Hf2Zr2Se3S2Te3 (Pm)

Hf2Zr2Se3S2Te3 was built from Hf2Zr2S5Te3 (Pm; itself made from HfS2 by substitution) by replacing 60% of the S by Se in an ordered pattern.

Structure relaxed by r2SCAN+D3(BJ) in a DFT program. Relaxed separately: the hybrid HSE06+D3(BJ) and rVV10.

Computing times, on virtual CPUs of a shared AMD EPYC server
Method | k-points | One run
r2SCAN+D3(BJ) | 5×8×3 | 3.5 min on 1 CPU
rVV10 | 5×8×3 | 2.3 min on 1 CPU
r2SCAN+D3(BJ)-ATM | 5×8×3 | 2 min on 1 CPU
HSE06+D3(BJ) | 5×8×3 | 1.8 min on 8 CPUs
One run is the wall time to compute the 12-atom cell from scratch, at fixed geometry with those k-points, plus any analysis of its bands, orbitals and charges, which differs between methods.

The formation energy's elemental references include the S8 molecule. HSE06+D3(BJ): In tests on layered crystals, this functional made a layer's own lattice about 1% too small, and put the layers about 3% too close. HSE06+D3(BJ) tends to make a metal's bands too wide and its moments too large, so a GGA is often nearer to measurement. The density of states is a broadened average over interpolated bands, and can be 20% or more from the value at the Fermi level itself.

data_Hf2Zr2Se3S2Te3
_symmetry_space_group_name_H-M 'Pm'
_symmetry_Int_Tables_number 6
_cell_length_a 6.513
_cell_length_b 3.802
_cell_length_c 13.212
_cell_angle_alpha 90
_cell_angle_beta 90.75
_cell_angle_gamma 90
loop_
_atom_site_label
_atom_site_fract_x
_atom_site_fract_y
_atom_site_fract_z
S1 0.2181 0.5 0.0834
S2 0.7911 0 0.1683
Se1 0.2412 0 0.3293
Se2 0.772 0 0.665
Se3 0.2321 0 0.8391
Zr1 0.0047 0 0.0064
Zr2 0.0093 0 0.4972
Te1 0.7255 0.5 0.4093
Te2 0.2867 0.5 0.5894
Te3 0.7148 0.5 0.9179
Hf1 0.0064 0.5 0.2419
Hf2 0.9981 0.5 0.7528

Property | Method and value
Formation energy (eV/atom) | r2SCAN+D3(BJ) gives −1.428, HSE06+D3(BJ) gives −1.407, rVV10 gives −1.198
Volume per atom (Å³) | r2SCAN+D3(BJ) gives 27.26, HSE06+D3(BJ) gives 25.22, rVV10 gives 27.74
Density of states within 0.4 eV of E_F (states/eV per atom) | r2SCAN+D3(BJ) gives 0.15, HSE06+D3(BJ) gives 0.10, rVV10 gives 0.22

It has no band gap in r2SCAN+D3(BJ), and the states at the Fermi level are mainly Zr d, Te p and Hf d. It has none in HSE06+D3(BJ) either.

At 0 K, r2SCAN+D3(BJ) finds it unstable, with imaginary vibration at the zone centre (down to 102i cm⁻¹).